Relaxed structures: NbMoS4

Sheets with different numbers of (100) layers were taken from layered NbMoS4, stacked as in the bulk. Indices refer to the conventional cell of the ordered crystal (Cm). On the hexagonal axes of the simpler crystal in which Nb and Mo aren't told apart, (100) is of the type {0001}. Each sheet stands free in vacuum, and its atoms and in-plane lattice relaxed.

A sheet of NbMoS4 (Cm), 1 layer, relaxed in PBE+D3(BJ):
6
Lattice="5.6306 0 0 0 3.2484 0 0 0 16.1362" pbc="T T F"
S 3.724 0 6.526
S 0.965 1.624 6.499
Nb 0.021 0 8.066
Mo 2.801 1.624 8.066
S 3.724 0 9.607
S 0.965 1.624 9.634

A sheet of NbMoS4 (Cm), 2 layers, relaxed in PBE+D3(BJ):
12
Lattice="5.6202 0 0 0 3.2417 0 0 0 21.9766" pbc="T T F"
S 3.713 0 6.505
S 0.963 1.621 6.475
Nb 0.017 0 8.046
Mo 2.795 1.621 8.055
S 3.719 0 9.587
S 0.959 1.621 9.612
S 0.013 0 12.363
S 2.774 1.621 12.386
Mo 1.849 0 13.916
Nb 4.693 1.621 13.926
S 0.019 0 15.501
S 2.768 1.621 15.468

A sheet of NbMoS4 (Cm), 3 layers, relaxed in PBE+D3(BJ):
18
Lattice="5.617 0 0 0 3.2394 0 0 0 27.817" pbc="T T F"
S 3.704 0 6.493
S 0.957 1.62 6.462
Nb 0.011 0 8.035
Mo 2.787 1.62 8.045
S 3.712 0 9.577
S 0.952 1.62 9.601
S 0.013 0 12.345
S 2.768 1.62 12.37
Mo 1.846 0 13.906
Nb 4.686 1.62 13.906
S 2.768 1.62 15.446
S 0.014 0 15.476
S 1.831 0 18.236
S 4.687 1.62 18.212
Nb 3.748 0 19.775
Mo 0.906 1.62 19.765
S 1.823 0 21.319
S 4.694 1.62 21.353
